Relaxed structures: AgZnAsO4

In AgZnAsO4, every As atom was replaced by P, Sb or Bi. Each began in the structure of AgZnAsO4, and the atoms and the lattice relaxed within its symmetry.

AgZnAsO4 (I-4), relaxed in r2SCAN (our DFT code):
{"group": "I-4", "cell": {"a": 5.047, "c": 8.003}, "sites": [["Ag", "2a", 0, 0, 0], ["As", "2b", 0, 0, 0.5], ["O", "8g", 0.1661, 0.2217, 0.6194], ["Zn", "2d", 0, 0.5, 0.75]]}

AgZnAsO4 (I-4), relaxed in PBEsol (VASP):
{"group": "I-4", "cell": {"a": 4.985, "c": 8.224}, "sites": [["Ag", "2a", 0, 0, 0], ["As", "2b", 0, 0, 0.5], ["O", "8g", 0.173, 0.2253, 0.6184], ["Zn", "2d", 0, 0.5, 0.75]]}

AgZnAsO4 (I-4), relaxed in LDA (our DFT code):
{"group": "I-4", "cell": {"a": 4.9, "c": 8.063}, "sites": [["Ag", "2a", 0, 0, 0], ["As", "2b", 0, 0, 0.5], ["O", "8g", 0.1749, 0.2246, 0.619], ["Zn", "2d", 0, 0.5, 0.75]]}

AgZnPO4 (I-4), relaxed in r2SCAN (our DFT code):
{"group": "I-4", "cell": {"a": 4.894, "c": 7.911}, "sites": [["Ag", "2a", 0, 0, 0], ["O", "8g", 0.1507, 0.2099, 0.6117], ["P", "2b", 0, 0, 0.5], ["Zn", "2d", 0, 0.5, 0.75]]}

AgZnPO4 (I-4), relaxed in PBEsol (VASP):
{"group": "I-4", "cell": {"a": 4.829, "c": 8.094}, "sites": [["Ag", "2a", 0, 0, 0], ["O", "8g", 0.1553, 0.2121, 0.6102], ["P", "2b", 0, 0, 0.5], ["Zn", "2d", 0, 0.5, 0.75]]}

AgZnPO4 (I-4), relaxed in LDA (our DFT code):
{"group": "I-4", "cell": {"a": 4.754, "c": 7.964}, "sites": [["Ag", "2a", 0, 0, 0], ["O", "8g", 0.1586, 0.2123, 0.6112], ["P", "2b", 0, 0, 0.5], ["Zn", "2d", 0, 0.5, 0.75]]}

AgZnSbO4 (I-4), relaxed in r2SCAN (our DFT code):
{"group": "I-4", "cell": {"a": 5.245, "c": 8.242}, "sites": [["Ag", "2a", 0, 0, 0], ["O", "8g", 0.1783, 0.2441, 0.6238], ["Sb", "2b", 0, 0, 0.5], ["Zn", "2d", 0, 0.5, 0.75]]}

AgZnSbO4 (I-4), relaxed in PBEsol (VASP):
{"group": "I-4", "cell": {"a": 5.174, "c": 8.441}, "sites": [["Ag", "2a", 0, 0, 0], ["O", "8g", 0.1855, 0.248, 0.6226], ["Sb", "2b", 0, 0, 0.5], ["Zn", "2d", 0, 0.5, 0.75]]}

AgZnSbO4 (I-4), relaxed in LDA (our DFT code):
{"group": "I-4", "cell": {"a": 5.119, "c": 8.165}, "sites": [["Ag", "2a", 0, 0, 0], ["O", "8g", 0.1883, 0.2481, 0.6236], ["Sb", "2b", 0, 0, 0.5], ["Zn", "2d", 0, 0.5, 0.75]]}

AgZnBiO4 (I-4), relaxed in PBEsol (VASP):
{"group": "I-4", "cell": {"a": 5.461, "c": 7.527}, "sites": [["Ag", "2a", 0, 0, 0], ["Bi", "2b", 0, 0, 0.5], ["O", "8g", 0.2046, 0.2689, 0.6228], ["Zn", "2d", 0, 0.5, 0.75]]}

AgZnBiO4 (I-4), relaxed in LDA (CP2K) (doubtful: it relaxed to a cell whose proportions differ from the given one's by over 8%):
{"group": "I-4", "cell": {"a": 5.488, "c": 7.08}, "sites": [["Ag", "2a", 0, 0, 0], ["Bi", "2b", 0, 0, 0.5], ["O", "8g", 0.2092, 0.2723, 0.6233], ["Zn", "2d", 0, 0.5, 0.75]]}

AgZnSbO4 (I-4), held on the lattice of AgZnAsO4, relaxed in r2SCAN (our DFT code):
{"group": "I-4", "cell": {"a": 5.047, "c": 8.006}, "sites": [["Ag", "2a", 0, 0, 0], ["O", "8g", 0.1983, 0.231, 0.6342], ["Sb", "2b", 0, 0, 0.5], ["Zn", "2d", 0, 0.5, 0.75]]}

AgZnSbO4 (I-4), held on the lattice of AgZnAsO4, relaxed in PBEsol (VASP):
{"group": "I-4", "cell": {"a": 4.984, "c": 8.227}, "sites": [["Ag", "2a", 0, 0, 0], ["O", "8g", 0.205, 0.2334, 0.6334], ["Sb", "2b", 0, 0, 0.5], ["Zn", "2d", 0, 0.5, 0.75]]}

AgZnSbO4 (I-4), held on the lattice of AgZnAsO4, relaxed in LDA (our DFT code):
{"group": "I-4", "cell": {"a": 4.9, "c": 8.064}, "sites": [["Ag", "2a", 0, 0, 0], ["O", "8g", 0.2079, 0.2319, 0.6353], ["Sb", "2b", 0, 0, 0.5], ["Zn", "2d", 0, 0.5, 0.75]]}
